Relaxed structures from a DFT study of C on O's site in ZrO2 (P21/c)

They can include metastable forms and reference structures, such as a clean host or a free molecule. Learned potentials proposed many of the starting structures, and made any amorphous part.

A periodic cell (CO47Zr24, net moment 2 μB), relaxed in HSE06:
72
Lattice="6.0144 -5.2253 -5.2696 6.0144 5.2253 -5.2696 3.4302 0 10.5104" pbc="T T T"
O 8.537 0.865 -7.096
Zr 10.275 -0.213 -6.812
Zr 7.34 -2.819 -6.366
Zr 7.36 2.385 -6.382
O 9.08 -1.738 -6.085
O 10.882 1.286 -5.391
O 6.25 -1.27 -5.151
O 11.409 -1.252 -5.174
O 6.253 3.952 -5.162
O 8.083 1.755 -4.454
O 8.1 -3.486 -4.427
Zr 9.835 -2.39 -4.181
Zr 9.825 2.818 -4.172
Zr 12.081 0.226 -3.767
Zr 6.916 0.221 -3.743
O 8.646 -0.867 -3.464
O 5.365 -3.862 -2.767
O 10.492 1.321 -2.762
O 5.347 1.363 -2.764
O 10.968 -1.36 -2.542
O 5.783 -1.301 -2.535
O 5.831 3.887 -2.531
O 12.817 0.828 -1.832
O 2.5 0.881 -1.818
O 7.657 0.852 -1.821
C 7.619 -4.424 -1.596
Zr 9.395 -0.231 -1.551
Zr 14.56 -0.221 -1.569
Zr 4.221 -0.183 -1.54
Zr 6.374 -2.725 -1.082
Zr 6.505 2.403 -1.119
O 8.277 3.424 -0.854
O 8.206 -1.76 -0.844
O 3.071 -1.748 -0.836
O 10.081 1.246 -0.133
O 4.922 1.298 -0.138
O 10.535 -1.282 0.09
O 5.337 -1.207 0.124
O 12.404 1.725 0.788
O 7.233 1.769 0.808
O 7.166 -3.394 0.878
Zr 8.946 -2.403 1.072
Zr 8.981 2.824 1.076
Zr 0.918 0.182 1.494
Zr 6.074 0.234 1.511
Zr 11.21 0.204 1.507
O 2.657 -0.871 1.796
O 12.948 -0.876 1.79
O 7.817 -0.828 1.776
O 7.807 4.374 1.767
O 9.631 -3.88 2.486
O 4.497 1.328 2.5
O 9.649 1.343 2.489
O 5.017 -1.402 2.705
O 10.11 -1.352 2.728
O 10.11 3.877 2.724
O 6.801 0.852 3.441
Zr 3.509 -0.296 3.722
Zr 8.539 -0.219 3.706
Zr 5.648 -2.874 4.143
Zr 5.627 2.393 4.149
O 7.376 -1.767 4.414
O 7.369 3.466 4.413
O 9.217 -3.964 5.111
O 4.068 1.247 5.135
O 9.211 1.261 5.114
O 4.568 -1.297 5.376
O 6.378 1.747 6.061
Zr 8.102 -2.39 6.338
Zr 8.106 2.829 6.333
Zr 5.191 0.222 6.774
O 6.914 -0.863 7.052

A periodic cell (CO47Zr24, charge +5, net moment 1 μB), relaxed in DD-RSH-CAM:
72
Lattice="6.0144 -5.2253 -5.2696 6.0144 5.2253 -5.2696 3.4302 0 10.5104" pbc="T T T"
O 8.561 0.897 -7.103
Zr 10.211 -0.28 -6.771
Zr 7.346 2.36 -6.352
Zr 7.327 -2.758 -6.339
O 9.07 -1.745 -5.896
O 10.807 1.242 -5.295
O 11.518 -1.253 -5.206
O 6.239 -1.269 -5.097
O 6.162 3.902 -5.144
O 8.073 1.684 -4.383
Zr 10.139 -2.473 -4.241
Zr 9.703 2.862 -4.083
O 7.986 -3.293 -4.014
Zr 6.787 0.242 -3.716
Zr 12.129 0.224 -3.745
O 8.388 -1.219 -3.229
C 8.278 -2.507 -2.979
O 5.355 1.331 -2.73
O 10.514 1.327 -2.72
O 5.485 -3.976 -2.62
O 10.953 -1.307 -2.585
O 5.729 -1.354 -2.458
O 5.808 3.865 -2.534
O 12.905 0.969 -1.938
O 8.058 -2.924 -1.782
O 7.733 0.78 -1.813
O 2.511 0.929 -1.707
Zr 9.558 -0.029 -1.557
Zr 4.176 -0.195 -1.483
Zr 14.531 -0.243 -1.536
Zr 6.599 2.386 -1.116
Zr 6.124 -2.787 -0.982
O 8.248 3.563 -0.795
O 3.002 -1.704 -0.668
O 5.008 1.262 -0.114
O 10.173 1.273 -0.106
O 10.226 -1.323 0.02
O 5.319 -1.285 0.177
O 7.278 -3.513 0.587
O 12.501 1.631 0.782
O 7.302 1.712 0.766
Zr 8.985 2.836 1.131
Zr 9.001 -2.538 1.202
Zr 0.753 0.024 1.491
Zr 6.158 0.196 1.549
Zr 11.219 0.21 1.554
O 7.788 -0.994 1.791
O 12.863 -0.979 1.915
O 7.786 4.326 1.853
O 2.552 -0.733 1.98
O 9.663 -3.901 2.545
O 4.594 1.285 2.532
O 9.673 1.311 2.503
O 4.942 -1.379 2.797
O 10.114 -1.38 2.771
O 10.083 3.86 2.785
O 6.873 0.891 3.409
Zr 8.546 -0.214 3.735
Zr 3.578 -0.275 3.806
Zr 5.73 -2.831 4.206
Zr 5.623 2.37 4.161
O 7.375 -1.702 4.54
O 7.236 3.562 4.515
O 9.2 1.257 5.137
O 9.323 -3.982 5.175
O 4.064 1.22 5.177
O 4.571 -1.296 5.422
O 6.352 1.681 6.044
Zr 8.102 -2.398 6.388
Zr 8.015 2.785 6.355
Zr 5.208 0.175 6.847
O 6.879 -0.926 7.177

A periodic cell (CO47Zr24, charge +4), relaxed in DD-RSH-CAM:
72
Lattice="6.0144 -5.2253 -5.2696 6.0144 5.2253 -5.2696 3.4302 0 10.5104" pbc="T T T"
O 8.515 0.866 -7.107
Zr 10.159 -0.287 -6.792
Zr 7.352 2.39 -6.381
O 9.042 -1.844 -5.966
O 10.796 1.272 -5.333
O 11.442 -1.229 -5.204
O 6.294 -1.295 -5.144
O 6.17 3.925 -5.144
O 8.015 1.831 -4.4
Zr 10.024 -2.29 -4.149
Zr 9.718 2.869 -4.131
Zr 6.953 0.193 -3.755
Zr 12.135 0.247 -3.765
O 8.109 -3.31 -3.594
O 8.814 -0.672 -3.591
O 5.377 1.33 -2.749
O 10.552 1.367 -2.739
O 5.396 -3.955 -2.649
O 11.054 -1.302 -2.567
O 5.757 -1.359 -2.514
O 5.789 3.874 -2.528
C 8.126 -3.375 -2.319
O 12.934 0.985 -1.957
O 7.669 0.749 -1.778
O 2.49 0.908 -1.783
Zr 9.501 -0.086 -1.675
O 8.327 -2.327 -1.617
Zr 14.542 -0.244 -1.558
Zr 4.196 -0.156 -1.544
Zr 6.519 2.358 -1.118
Zr 6.11 -2.786 -1.016
O 3.043 -1.714 -0.755
O 8.204 3.552 -0.834
O 10.158 1.285 -0.161
O 4.928 1.3 -0.105
O 10.293 -1.299 0.005
O 5.339 -1.266 0.117
O 7.265 -3.519 0.543
O 12.507 1.641 0.737
O 7.268 1.736 0.753
Zr 8.979 -2.494 1.109
Zr 8.971 2.827 1.083
Zr 0.759 0.026 1.54
Zr 6.102 0.24 1.513
Zr 11.202 0.223 1.475
O 7.759 -0.962 1.716
O 7.798 4.346 1.827
O 12.856 -0.98 1.877
O 2.567 -0.771 1.901
O 9.665 1.33 2.447
O 9.644 -3.867 2.48
O 4.563 1.377 2.525
O 10.079 -1.353 2.692
O 4.93 -1.334 2.757
O 10.084 3.88 2.756
O 6.861 0.898 3.371
Zr 8.539 -0.19 3.693
Zr 3.506 -0.281 3.772
Zr 10.729 -2.746 4.04
Zr 5.638 2.38 4.147
Zr 5.701 -2.827 4.165
O 7.39 -1.694 4.489
O 7.282 3.55 4.485
O 4.059 1.223 5.141
O 9.222 1.243 5.095
O 9.437 -3.959 5.187
O 4.545 -1.296 5.384
O 6.368 1.685 6.02
Zr 8.121 -2.368 6.347
Zr 8.058 2.765 6.344
Zr 5.201 0.178 6.795
O 6.889 -0.911 7.113

A periodic cell (CO47Zr24, charge +3, net moment 1 μB), relaxed in DD-RSH-CAM:
72
Lattice="6.0144 -5.2253 -5.2696 6.0144 5.2253 -5.2696 3.4302 0 10.5104" pbc="T T T"
O 8.509 0.861 -7.099
Zr 10.162 -0.281 -6.774
Zr 7.355 2.393 -6.38
O 9.02 -1.843 -5.953
O 10.82 1.267 -5.354
O 6.281 -1.28 -5.162
O 11.41 -1.246 -5.186
O 6.181 3.948 -5.139
O 8.04 1.818 -4.417
Zr 9.754 2.865 -4.153
Zr 9.965 -2.329 -4.113
Zr 6.948 0.205 -3.756
Zr 12.108 0.237 -3.768
O 8.779 -0.705 -3.552
O 8.093 -3.33 -3.493
O 5.378 1.349 -2.758
O 5.356 -3.941 -2.686
O 10.533 1.35 -2.745
O 11.026 -1.323 -2.555
O 5.757 -1.344 -2.538
O 5.796 3.902 -2.516
C 8.158 -3.482 -2.149
O 12.908 0.962 -1.936
O 7.662 0.772 -1.784
O 2.489 0.911 -1.793
Zr 9.474 -0.125 -1.652
Zr 14.54 -0.235 -1.568
Zr 4.205 -0.164 -1.545
O 8.322 -2.309 -1.417
Zr 6.191 -2.802 -1.09
Zr 6.512 2.377 -1.113
O 3.044 -1.706 -0.767
O 8.194 3.571 -0.83
O 10.14 1.287 -0.167
O 4.92 1.297 -0.12
O 10.345 -1.278 0.024
O 5.354 -1.257 0.096
O 7.241 -3.542 0.604
O 7.271 1.737 0.742
O 12.491 1.651 0.735
Zr 8.961 -2.5 1.044
Zr 8.972 2.839 1.074
Zr 0.775 0.077 1.548
Zr 6.108 0.229 1.486
Zr 11.201 0.219 1.47
O 7.779 -0.953 1.693
O 7.784 4.332 1.834
O 12.86 -0.978 1.883
O 2.569 -0.782 1.881
O 9.669 1.337 2.442
O 9.633 -3.865 2.45
O 4.617 1.367 2.498
O 10.08 -1.35 2.677
O 4.932 -1.339 2.735
O 10.085 3.886 2.751
O 6.883 0.895 3.365
Zr 3.483 -0.246 3.741
Zr 8.547 -0.194 3.681
Zr 10.722 -2.74 4.014
Zr 5.657 2.373 4.135
Zr 5.679 -2.829 4.152
O 7.383 -1.702 4.466
O 7.297 3.549 4.481
O 4.1 1.228 5.133
O 9.228 1.254 5.089
O 9.437 -3.944 5.165
O 4.541 -1.291 5.382
O 6.394 1.686 6.017
Zr 8.115 -2.365 6.332
Zr 8.069 2.788 6.344
Zr 5.204 0.188 6.781
O 6.889 -0.908 7.101

A periodic cell (CO47Zr24, charge +2), relaxed in DD-RSH-CAM:
72
Lattice="6.0144 -5.2253 -5.2696 6.0144 5.2253 -5.2696 3.4302 0 10.5104" pbc="T T T"
O 8.502 0.862 -7.096
Zr 10.162 -0.278 -6.757
Zr 7.354 2.397 -6.372
O 9.012 -1.835 -5.947
O 10.838 1.255 -5.373
O 6.273 -1.271 -5.169
O 11.393 -1.264 -5.166
O 6.183 3.963 -5.127
O 8.058 1.807 -4.428
Zr 9.778 2.871 -4.162
Zr 9.92 -2.361 -4.082
Zr 6.946 0.215 -3.755
Zr 12.091 0.231 -3.772
O 8.093 -3.368 -3.534
O 8.756 -0.724 -3.525
O 5.385 1.364 -2.762
O 5.308 -3.923 -2.732
O 10.521 1.344 -2.749
O 5.757 -1.325 -2.554
O 11.007 -1.334 -2.539
O 5.793 3.926 -2.497
C 8.163 -3.606 -2.096
O 12.892 0.959 -1.927
O 7.659 0.783 -1.786
O 2.494 0.914 -1.791
Zr 9.456 -0.151 -1.634
Zr 14.537 -0.226 -1.565
Zr 4.217 -0.17 -1.537
O 8.301 -2.318 -1.341
Zr 6.247 -2.83 -1.162
Zr 6.512 2.395 -1.105
O 3.045 -1.705 -0.775
O 8.189 3.574 -0.815
O 10.129 1.29 -0.176
O 4.92 1.298 -0.13
O 10.359 -1.266 0.036
O 5.356 -1.241 0.094
O 7.235 -3.562 0.628
O 7.279 1.734 0.739
O 12.474 1.662 0.733
Zr 8.948 -2.507 1.014
Zr 8.974 2.851 1.068
Zr 6.116 0.22 1.471
Zr 11.201 0.222 1.467
Zr 0.788 0.138 1.562
O 7.795 -0.951 1.691
O 7.772 4.322 1.846
O 12.858 -0.974 1.888
O 2.566 -0.807 1.868
O 9.629 -3.868 2.439
O 9.674 1.34 2.437
O 4.669 1.359 2.478
O 10.092 -1.351 2.681
O 4.947 -1.339 2.719
O 10.081 3.891 2.761
O 6.906 0.899 3.37
Zr 3.457 -0.207 3.711
Zr 8.556 -0.198 3.678
Zr 10.724 -2.742 4.014
Zr 5.661 -2.819 4.144
Zr 5.673 2.366 4.133
O 7.376 -1.698 4.457
O 7.3 3.557 4.488
O 9.416 -3.936 5.144
O 4.133 1.24 5.138
O 9.232 1.262 5.089
O 4.548 -1.288 5.399
O 6.416 1.685 6.019
Zr 8.105 -2.36 6.324
Zr 8.08 2.81 6.351
Zr 5.208 0.197 6.779
O 6.891 -0.902 7.101

A periodic cell (CO47Zr24, charge +1, net moment 1 μB), relaxed in DD-RSH-CAM:
72
Lattice="6.0144 -5.2253 -5.2696 6.0144 5.2253 -5.2696 3.4302 0 10.5104" pbc="T T T"
O 8.594 0.969 -7.146
Zr 10.265 -0.212 -6.786
Zr 7.328 -2.804 -6.372
Zr 7.353 2.406 -6.385
O 9.029 -1.688 -6.037
O 10.892 1.323 -5.357
O 6.208 -1.262 -5.159
O 11.349 -1.284 -5.161
O 6.205 3.976 -5.152
O 8.078 1.762 -4.473
O 8.063 -3.511 -4.424
Zr 9.78 -2.41 -4.169
Zr 9.765 2.87 -4.131
Zr 6.902 0.24 -3.758
Zr 11.993 0.156 -3.772
O 8.603 -0.895 -3.435
O 5.445 -3.848 -2.789
O 10.476 1.313 -2.779
O 5.343 1.379 -2.779
O 5.724 -1.261 -2.556
O 10.939 -1.331 -2.537
O 5.81 3.92 -2.511
O 12.893 1.021 -2.068
O 7.647 0.879 -1.878
O 2.514 0.951 -1.86
Zr 9.352 -0.212 -1.555
Zr 14.519 -0.204 -1.615
Zr 4.182 -0.163 -1.533
Zr 6.321 -2.672 -1.145
Zr 6.497 2.388 -1.12
C 7.605 -4.376 -0.862
O 8.151 -1.682 -0.789
O 8.268 3.367 -0.823
O 2.994 -1.637 -0.722
O 10.115 1.253 -0.158
O 4.906 1.286 -0.134
O 10.511 -1.276 0.115
O 5.317 -1.241 0.138
O 7.456 -3.804 0.407
O 7.251 1.662 0.75
O 12.465 1.651 0.683
Zr 9.02 -2.351 1.054
Zr 8.938 2.801 1.079
Zr 0.828 0.174 1.454
Zr 6.042 0.221 1.519
Zr 11.237 0.238 1.501
O 7.723 -0.997 1.839
O 7.702 4.266 1.822
O 12.915 -0.909 1.867
O 2.552 -0.792 1.958
O 9.648 -3.858 2.443
O 4.492 1.329 2.508
O 9.673 1.333 2.46
O 4.957 -1.399 2.72
O 10.093 -1.326 2.73
O 10.053 3.899 2.742
O 6.853 0.929 3.359
Zr 8.527 -0.222 3.699
Zr 3.44 -0.259 3.83
Zr 5.632 -2.857 4.111
Zr 5.654 2.392 4.129
O 7.297 -1.66 4.485
O 7.293 3.592 4.479
O 9.207 -3.952 5.065
O 4.147 1.286 5.131
O 9.225 1.285 5.081
O 4.512 -1.276 5.393
O 6.437 1.695 6.003
Zr 8.071 -2.357 6.312
Zr 8.079 2.845 6.344
Zr 5.195 0.238 6.773
O 6.835 -0.935 7.129

A periodic cell (CO47Zr24), relaxed in DD-RSH-CAM:
72
Lattice="6.0144 -5.2253 -5.2696 6.0144 5.2253 -5.2696 3.4302 0 10.5104" pbc="T T T"
O 8.606 0.98 -7.152
Zr 10.306 -0.201 -6.782
Zr 7.343 -2.807 -6.379
Zr 7.361 2.408 -6.384
O 9.02 -1.678 -6.055
O 10.788 1.378 -5.369
O 6.205 -1.262 -5.162
O 11.311 -1.332 -5.19
O 6.192 3.968 -5.164
O 8.054 1.781 -4.456
O 8.059 -3.509 -4.442
Zr 9.787 -2.401 -4.17
Zr 9.779 2.856 -4.112
Zr 12.121 0.171 -3.943
Zr 6.903 0.233 -3.755
O 8.603 -0.889 -3.46
O 5.486 -3.869 -2.781
O 10.489 1.328 -2.802
O 5.338 1.364 -2.782
O 10.941 -1.355 -2.563
O 5.73 -1.294 -2.553
O 5.823 3.903 -2.525
O 12.891 0.989 -2.045
O 2.527 0.948 -1.864
O 7.645 0.852 -1.881
Zr 9.4 -0.206 -1.596
Zr 14.503 -0.208 -1.621
Zr 4.192 -0.192 -1.533
Zr 6.374 -2.726 -1.102
Zr 6.497 2.365 -1.127
O 8.296 3.281 -0.867
O 8.211 -1.681 -0.824
O 2.974 -1.612 -0.702
C 7.414 -4.541 -0.553
O 10.132 1.259 -0.169
O 4.899 1.258 -0.134
O 5.331 -1.258 0.135
O 10.557 -1.251 0.101
O 7.415 -3.583 0.579
O 12.471 1.667 0.682
O 7.234 1.664 0.755
Zr 9.049 -2.31 1.051
Zr 8.953 2.778 1.063
Zr 0.827 0.165 1.419
Zr 6.015 0.215 1.531
Zr 11.261 0.251 1.496
O 7.737 -0.955 1.833
O 7.745 4.245 1.814
O 12.938 -0.896 1.857
O 2.532 -0.756 1.98
O 9.661 -3.847 2.443
O 4.468 1.331 2.513
O 9.682 1.332 2.453
O 4.941 -1.38 2.73
O 10.104 -1.314 2.728
O 10.072 3.897 2.747
O 6.845 0.933 3.36
Zr 8.523 -0.217 3.692
Zr 3.313 -0.215 3.881
Zr 5.636 -2.864 4.069
Zr 5.634 2.4 4.109
O 7.302 -1.658 4.476
O 7.296 3.574 4.472
O 9.201 -3.952 5.058
O 4.128 1.317 5.135
O 9.222 1.282 5.073
O 4.477 -1.243 5.396
O 6.43 1.693 6.001
Zr 8.084 -2.359 6.312
Zr 8.074 2.837 6.338
Zr 5.187 0.239 6.772
O 6.837 -0.943 7.123

A periodic cell (CO47Zr24, charge -1, net moment 1 μB), relaxed in DD-RSH-CAM:
72
Lattice="6.0144 -5.2253 -5.2696 6.0144 5.2253 -5.2696 3.4302 0 10.5104" pbc="T T T"
O 8.53 0.875 -7.112
Zr 10.276 -0.208 -6.818
Zr 7.351 -2.828 -6.367
Zr 7.354 2.382 -6.368
O 9.064 -1.71 -6.057
O 10.906 1.275 -5.393
O 11.394 -1.26 -5.154
O 6.231 -1.279 -5.138
O 6.214 3.926 -5.147
O 8.127 -3.496 -4.476
O 8.101 1.713 -4.475
Zr 9.838 -2.384 -4.179
Zr 9.834 2.818 -4.17
Zr 12.097 0.238 -3.764
Zr 6.917 0.207 -3.74
O 8.632 -0.9 -3.433
O 5.249 -3.875 -2.8
O 5.364 1.339 -2.776
O 10.501 1.309 -2.764
O 10.95 -1.364 -2.52
O 5.779 -1.324 -2.526
O 5.791 3.862 -2.511
O 12.823 0.843 -1.834
O 2.525 0.902 -1.842
O 7.665 0.855 -1.84
C 7.599 -4.446 -1.676
Zr 4.227 -0.215 -1.536
Zr 9.393 -0.241 -1.544
Zr 14.555 -0.231 -1.546
Zr 6.43 -2.803 -1.094
Zr 6.502 2.387 -1.115
O 3.047 -1.738 -0.814
O 8.206 -1.742 -0.802
O 8.261 3.396 -0.831
O 10.081 1.247 -0.144
O 4.928 1.29 -0.147
O 10.524 -1.278 0.111
O 5.316 -1.211 0.128
O 7.231 1.734 0.794
O 12.392 1.706 0.763
O 7.141 -3.356 0.945
Zr 8.936 -2.401 1.087
Zr 8.963 2.817 1.082
Zr 0.956 0.228 1.549
Zr 6.056 0.217 1.522
Zr 11.212 0.209 1.509
O 2.665 -0.915 1.795
O 12.91 -0.916 1.818
O 7.806 -0.834 1.805
O 7.791 4.351 1.797
O 9.647 -3.891 2.479
O 4.506 1.329 2.497
O 9.654 1.338 2.48
O 5.01 -1.408 2.717
O 10.084 -1.357 2.747
O 10.091 3.875 2.751
O 6.816 0.882 3.421
Zr 3.419 -0.262 3.741
Zr 8.526 -0.228 3.716
Zr 5.634 -2.867 4.136
Zr 5.626 2.381 4.159
O 7.345 -1.739 4.437
O 7.335 3.495 4.449
O 9.226 -3.953 5.093
O 4.1 1.261 5.146
O 9.22 1.251 5.107
O 4.528 -1.296 5.404
O 6.406 1.703 6.039
Zr 8.089 -2.403 6.346
Zr 8.106 2.831 6.343
Zr 5.194 0.218 6.778
O 6.893 -0.901 7.087

A periodic cell (CO47Zr24, charge -2), relaxed in DD-RSH-CAM:
72
Lattice="6.0144 -5.2253 -5.2696 6.0144 5.2253 -5.2696 3.4302 0 10.5104" pbc="T T T"
O 8.528 0.873 -7.102
Zr 10.295 -0.201 -6.815
Zr 7.362 -2.845 -6.372
Zr 7.351 2.39 -6.36
O 9.068 -1.7 -6.064
O 10.894 1.275 -5.371
O 11.397 -1.268 -5.15
O 6.205 3.918 -5.157
O 6.236 -1.277 -5.147
O 8.143 -3.508 -4.535
O 8.101 1.713 -4.472
Zr 9.825 -2.392 -4.185
Zr 9.848 2.822 -4.169
Zr 12.097 0.236 -3.767
Zr 6.916 0.201 -3.744
O 8.625 -0.915 -3.424
O 5.193 -3.885 -2.812
O 5.36 1.31 -2.784
O 10.503 1.314 -2.762
O 10.946 -1.359 -2.517
O 5.791 -1.34 -2.537
O 5.757 3.811 -2.524
O 2.54 0.897 -1.86
O 7.668 0.863 -1.852
O 12.818 0.851 -1.833
C 7.595 -4.415 -1.737
Zr 4.243 -0.231 -1.541
Zr 9.395 -0.239 -1.534
Zr 14.559 -0.223 -1.53
Zr 6.482 -2.86 -1.107
Zr 6.502 2.377 -1.114
O 3.048 -1.74 -0.816
O 8.203 -1.677 -0.751
O 8.26 3.373 -0.815
O 4.927 1.294 -0.158
O 10.077 1.248 -0.14
O 10.545 -1.273 0.12
O 5.305 -1.197 0.133
O 7.234 1.719 0.8
O 12.382 1.718 0.764
O 7.165 -3.379 0.934
Zr 8.949 -2.389 1.091
Zr 8.964 2.817 1.083
Zr 6.05 0.208 1.526
Zr 11.223 0.215 1.515
Zr 0.971 0.248 1.636
O 2.659 -0.922 1.802
O 12.909 -0.911 1.813
O 7.8 -0.849 1.831
O 7.789 4.349 1.802
O 9.654 -3.896 2.48
O 4.53 1.336 2.484
O 9.653 1.34 2.486
O 5.015 -1.398 2.717
O 10.087 -1.359 2.74
O 10.089 3.879 2.755
O 6.826 0.886 3.429
Zr 3.337 -0.212 3.724
Zr 8.529 -0.231 3.719
Zr 5.619 -2.848 4.134
Zr 5.628 2.379 4.154
O 7.335 -1.73 4.439
O 7.328 3.503 4.447
O 9.209 -3.932 5.083
O 9.219 1.247 5.109
O 4.101 1.282 5.152
O 4.522 -1.292 5.412
O 6.411 1.699 6.035
Zr 8.094 -2.409 6.341
Zr 8.11 2.832 6.341
Zr 5.195 0.215 6.768
O 6.895 -0.908 7.083

A periodic cell (CO47Zr24, net moment 2 μB), relaxed in DD-RSH-CAM:
72
Lattice="6.0144 -5.2253 -5.2696 6.0144 5.2253 -5.2696 3.4302 0 10.5104" pbc="T T T"
O 8.556 0.895 -7.127
Zr 10.271 -0.214 -6.81
Zr 7.345 -2.82 -6.367
Zr 7.364 2.381 -6.386
O 9.063 -1.709 -6.054
O 10.898 1.296 -5.406
O 11.391 -1.252 -5.16
O 6.233 -1.276 -5.134
O 6.236 3.95 -5.146
O 8.121 -3.522 -4.462
O 8.103 1.719 -4.49
Zr 9.829 -2.39 -4.178
Zr 9.816 2.817 -4.174
Zr 12.085 0.23 -3.769
Zr 6.92 0.222 -3.745
O 8.625 -0.9 -3.434
O 5.378 -3.862 -2.786
O 10.51 1.316 -2.776
O 5.364 1.36 -2.779
O 10.949 -1.361 -2.527
O 5.763 -1.292 -2.517
O 5.815 3.892 -2.52
O 2.518 0.915 -1.851
O 7.68 0.889 -1.859
O 12.838 0.858 -1.863
C 7.667 -4.358 -1.636
Zr 9.39 -0.234 -1.551
Zr 14.554 -0.228 -1.57
Zr 4.21 -0.181 -1.537
Zr 6.374 -2.716 -1.083
Zr 6.511 2.403 -1.123
O 3.047 -1.716 -0.807
O 8.179 -1.704 -0.799
O 8.261 3.45 -0.821
O 4.939 1.304 -0.154
O 10.1 1.248 -0.148
O 10.519 -1.286 0.104
O 5.318 -1.208 0.136
O 7.185 -3.425 0.848
O 7.255 1.73 0.774
O 12.424 1.693 0.759
Zr 8.941 -2.398 1.074
Zr 8.974 2.824 1.078
Zr 0.922 0.183 1.49
Zr 6.079 0.237 1.51
Zr 11.216 0.205 1.504
O 2.638 -0.911 1.823
O 7.794 -0.864 1.815
O 12.928 -0.908 1.822
O 7.784 4.338 1.798
O 9.646 -3.883 2.472
O 4.517 1.32 2.486
O 9.666 1.337 2.474
O 5.002 -1.405 2.719
O 10.094 -1.348 2.745
O 10.093 3.877 2.737
O 6.823 0.886 3.411
Zr 3.507 -0.306 3.726
Zr 8.533 -0.224 3.712
Zr 5.656 -2.881 4.143
Zr 5.631 2.389 4.148
O 7.355 -1.738 4.447
O 7.346 3.498 4.447
O 9.236 -3.967 5.095
O 4.091 1.245 5.123
O 9.228 1.263 5.1
O 4.552 -1.302 5.387
O 6.399 1.715 6.032
Zr 8.095 -2.387 6.343
Zr 8.098 2.829 6.337
Zr 5.195 0.224 6.772
O 6.892 -0.893 7.084

A periodic cell (CO47Zr24, charge +6), relaxed in HSE06:
72
Lattice="6.0144 -5.2253 -5.2696 6.0144 5.2253 -5.2696 3.4302 0 10.5104" pbc="T T T"
O 8.558 0.897 -7.105
Zr 10.208 -0.274 -6.795
Zr 7.324 -2.76 -6.354
Zr 7.339 2.359 -6.356
O 9.078 -1.717 -5.841
O 10.774 1.231 -5.272
O 11.577 -1.232 -5.238
O 6.161 3.88 -5.156
O 6.285 -1.293 -5.084
O 8.067 1.674 -4.362
Zr 10.257 -2.399 -4.29
Zr 9.686 2.882 -4.065
O 8.001 -3.358 -4.007
Zr 6.779 0.226 -3.731
Zr 12.159 0.272 -3.727
O 8.502 -1.411 -3.144
C 8.108 -2.622 -2.967
O 5.362 1.302 -2.736
O 10.521 1.379 -2.697
O 5.454 -3.99 -2.621
O 10.998 -1.245 -2.616
O 5.765 -1.38 -2.457
O 5.801 3.826 -2.544
O 12.924 1 -1.931
O 7.989 -3.108 -1.808
O 7.733 0.711 -1.824
O 2.527 0.944 -1.699
Zr 4.176 -0.197 -1.491
Zr 14.537 -0.238 -1.534
Zr 9.585 -0.005 -1.536
Zr 6.631 2.36 -1.147
Zr 6.07 -2.8 -0.941
O 8.274 3.536 -0.831
O 3.003 -1.717 -0.679
O 5.006 1.288 -0.13
O 10.163 1.292 -0.09
O 10.242 -1.319 0.004
O 5.304 -1.266 0.183
O 7.264 -3.458 0.601
O 12.5 1.635 0.778
O 7.287 1.739 0.771
Zr 8.991 2.843 1.134
Zr 9.009 -2.515 1.215
Zr 0.727 -0.021 1.494
Zr 6.147 0.209 1.552
Zr 11.215 0.219 1.552
O 7.788 -0.961 1.776
O 7.807 4.36 1.835
O 12.852 -0.992 1.915
O 2.545 -0.727 1.971
O 9.657 1.322 2.507
O 4.544 1.38 2.512
O 9.67 -3.89 2.558
O 10.117 -1.368 2.764
O 4.951 -1.323 2.792
O 10.099 3.867 2.784
O 6.842 0.891 3.415
Zr 8.538 -0.201 3.729
Zr 3.559 -0.251 3.809
Zr 5.724 -2.794 4.208
Zr 5.617 2.387 4.163
O 7.394 -1.695 4.536
O 7.232 3.57 4.51
O 9.186 1.24 5.147
O 9.328 -3.985 5.185
O 4.027 1.244 5.175
O 4.576 -1.28 5.418
O 6.335 1.687 6.044
Zr 8.101 -2.411 6.392
Zr 8.013 2.762 6.355
Zr 5.205 0.173 6.842
O 6.893 -0.92 7.171

A periodic cell (CO47Zr24, charge +6), relaxed in DD-RSH-CAM:
72
Lattice="6.0144 -5.2253 -5.2696 6.0144 5.2253 -5.2696 3.4302 0 10.5104" pbc="T T T"
O 8.563 0.898 -7.111
Zr 10.204 -0.279 -6.793
Zr 7.321 -2.755 -6.363
Zr 7.346 2.362 -6.356
O 9.073 -1.73 -5.841
O 10.786 1.228 -5.276
O 11.559 -1.251 -5.234
O 6.152 3.881 -5.152
O 6.276 -1.289 -5.084
O 8.072 1.673 -4.38
Zr 10.238 -2.408 -4.286
Zr 9.682 2.879 -4.066
O 8.004 -3.346 -3.965
Zr 6.784 0.234 -3.734
Zr 12.157 0.257 -3.723
O 8.477 -1.392 -3.159
C 8.094 -2.589 -2.956
O 5.371 1.306 -2.742
O 10.533 1.378 -2.702
O 5.468 -3.999 -2.612
O 10.976 -1.248 -2.624
O 5.753 -1.379 -2.457
O 5.793 3.832 -2.544
O 12.923 0.995 -1.936
O 7.988 -3.031 -1.801
O 7.753 0.731 -1.844
O 2.529 0.948 -1.713
Zr 4.171 -0.194 -1.493
Zr 14.536 -0.239 -1.533
Zr 9.591 0.005 -1.541
Zr 6.635 2.362 -1.142
Zr 6.064 -2.797 -0.94
O 8.266 3.542 -0.812
O 3.001 -1.709 -0.671
O 5.01 1.289 -0.124
O 10.184 1.288 -0.095
O 10.221 -1.326 -0.003
O 5.294 -1.271 0.186
O 7.267 -3.474 0.588
O 12.511 1.631 0.775
O 7.301 1.718 0.752
Zr 8.987 2.839 1.135
Zr 9.005 -2.522 1.21
Zr 0.728 -0.021 1.496
Zr 6.149 0.206 1.556
Zr 11.223 0.22 1.555
O 7.781 -0.973 1.786
O 7.798 4.344 1.848
O 12.846 -1.001 1.925
O 2.539 -0.734 1.984
O 9.672 -3.893 2.549
O 9.671 1.318 2.505
O 4.556 1.374 2.516
O 10.107 -1.372 2.763
O 4.946 -1.327 2.799
O 10.088 3.868 2.786
O 6.853 0.898 3.4
Zr 8.538 -0.202 3.726
Zr 3.568 -0.264 3.813
Zr 5.737 -2.799 4.211
Zr 5.62 2.386 4.164
O 7.392 -1.69 4.547
O 7.227 3.574 4.517
O 9.197 1.244 5.142
O 9.352 -3.984 5.184
O 4.04 1.236 5.169
O 4.571 -1.284 5.423
O 6.343 1.674 6.026
Zr 8.004 2.768 6.348
Zr 8.105 -2.405 6.391
Zr 5.206 0.174 6.847
O 6.889 -0.923 7.179
